Relaxed structures: PtGa

Films of PtGa with (110) faces were cut to different thicknesses. Each has the bulk's composition, and bare surfaces. The in-plane lattice was held at the bulk's, and all atoms relaxed.

The (110) surface of PtGa (P213), 3.5 Å film, relaxed in PBEsol:
8
Lattice="4.9025 0 0 0 6.9332 0 0 0 16.0253" pbc="T T F"
Ga 1.917 4.994 6.401
Pt 4.355 4.447 7.208
Ga 2.997 2.241 7.643
Pt 2.987 6.775 7.953
Pt 0.536 1.892 8.073
Ga 0.546 6.426 8.383
Pt 1.904 4.22 8.817
Ga 4.368 3.672 9.624

The (110) surface of PtGa (P213), 6.9 Å film, relaxed in PBEsol:
16
Lattice="4.9025 0 0 0 6.9332 0 0 0 19.4922" pbc="T T F"
Ga 3.372 1.97 6.923
Ga 1.687 4.542 6.867
Pt 4.143 4.332 7.422
Pt 0.917 2.127 7.572
Pt 2.671 6.724 7.869
Ga 0.232 6.573 8.061
Pt 2.035 4.246 9.416
Ga 2.101 1.649 9.736
Ga 4.553 3.551 9.757
Pt 4.486 0.954 10.076
Ga 2.683 5.56 11.431
Pt 0.22 5.409 11.623
Pt 3.369 3.073 11.92
Pt 1.691 0.868 12.07
Ga 4.139 0.658 12.625
Ga 0.92 3.23 12.57

The (110) surface of PtGa (P213), 10.4 Å film, relaxed in PBEsol:
24
Lattice="4.9025 0 0 0 6.9332 0 0 0 22.959" pbc="T T F"
Ga 1.845 4.94 6.608
Ga 3.059 2.21 7.086
Pt 4.311 4.413 7.265
Pt 0.641 1.863 7.873
Pt 2.895 6.859 8.081
Ga 0.409 6.373 8.634
Pt 1.971 4.186 9.059
Ga 4.438 3.439 9.583
Ga 2.015 1.679 9.953
Pt 4.41 1.029 10.621
Ga 2.937 5.866 10.621
Pt 0.483 5.23 11.225
Pt 2.934 3.436 11.734
Pt 1.958 0.704 12.338
Ga 0.486 2.801 12.338
Ga 4.467 0.054 13.006
Ga 1.987 5.227 13.376
Pt 4.423 4.48 13.9
Ga 2.86 2.293 14.325
Pt 0.444 1.808 14.878
Pt 3.092 6.804 15.087
Pt 1.859 4.253 15.694
Ga 0.608 6.457 15.873
Ga 4.296 3.726 16.351
